Relaxed structures: RhAl3

Films of RhAl3 with (11-20) faces were cut to different thicknesses. Each has the bulk's composition, and bare surfaces. The in-plane lattice was held at the bulk's, and all atoms relaxed.

The (11-20) surface of RhAl3 (P-6m2), 4.4 Å film, relaxed in PBEsol (Quantum ESPRESSO):
12
Lattice="8.2982 0 0 0 5.0288 0 0 0 15.9034" pbc="T T F"
Al 2.354 0.763 6.495
Al 5.944 0.763 6.495
Rh 4.149 4.169 6.567
Al 0 4.372 6.568
Rh 4.149 1.665 7.952
Al 0 1.775 7.952
Al 2.261 3.3 7.952
Al 6.037 3.3 7.952
Rh 4.149 4.169 9.337
Al 0 4.372 9.335
Al 2.354 0.763 9.408
Al 5.944 0.763 9.408

The (11-20) surface of RhAl3 (P-6m2), 5.8 Å film, relaxed in PBEsol (Quantum ESPRESSO):
16
Lattice="8.2982 0 0 0 5.0288 0 0 0 17.3552" pbc="T T F"
Rh 4.149 4.17 6.539
Al 2.354 0.768 6.555
Al 5.944 0.768 6.555
Al 0 4.387 6.661
Rh 4.149 1.64 7.947
Al 0 1.774 7.928
Al 2.278 3.304 7.869
Al 6.02 3.304 7.869
Rh 4.149 4.154 9.408
Al 0 4.288 9.428
Al 2.278 0.79 9.486
Al 6.02 0.79 9.486
Al 0 1.873 10.694
Rh 4.149 1.656 10.817
Al 2.354 3.282 10.8
Al 5.944 3.282 10.8

The (11-20) surface of RhAl3 (P-6m2), 7.3 Å film, relaxed in PBEsol (Quantum ESPRESSO):
20
Lattice="8.2982 0 0 0 5.0288 0 0 0 18.8069" pbc="T T F"
Al 2.343 0.792 6.508
Al 5.955 0.792 6.508
Rh 4.149 4.19 6.577
Al 0 4.349 6.69
Rh 4.149 1.652 7.925
Al 0 1.753 7.931
Al 2.275 3.317 7.889
Al 6.023 3.317 7.889
Al 2.278 0.809 9.403
Al 6.02 0.809 9.403
Rh 4.149 4.14 9.403
Al 0 4.205 9.403
Rh 4.149 1.652 10.882
Al 0 1.753 10.875
Al 2.275 3.317 10.918
Al 6.023 3.317 10.918
Al 0 4.349 12.117
Rh 4.149 4.19 12.23
Al 2.343 0.792 12.299
Al 5.955 0.792 12.299

The (11-20) surface of RhAl3 (P-6m2), 8.7 Å film, relaxed in PBEsol (Quantum ESPRESSO):
24
Lattice="8.2982 0 0 0 5.0288 0 0 0 20.2586" pbc="T T F"
Al 2.351 0.794 6.503
Al 5.947 0.794 6.503
Rh 4.149 4.209 6.537
Al 0 4.323 6.698
Rh 4.149 1.656 7.934
Al 0 1.751 7.876
Al 2.285 3.322 7.862
Al 6.014 3.322 7.862
Al 2.284 0.82 9.419
Al 6.015 0.82 9.419
Rh 4.149 4.155 9.387
Al 0 4.204 9.474
Al 0 1.69 10.784
Al 2.284 3.334 10.839
Al 6.015 3.334 10.839
Rh 4.149 1.641 10.871
Rh 4.149 4.171 12.324
Al 2.285 0.808 12.397
Al 6.014 0.808 12.397
Al 0 4.266 12.383
Al 0 1.809 13.561
Rh 4.149 1.695 13.721
Al 2.351 3.309 13.755
Al 5.947 3.309 13.755
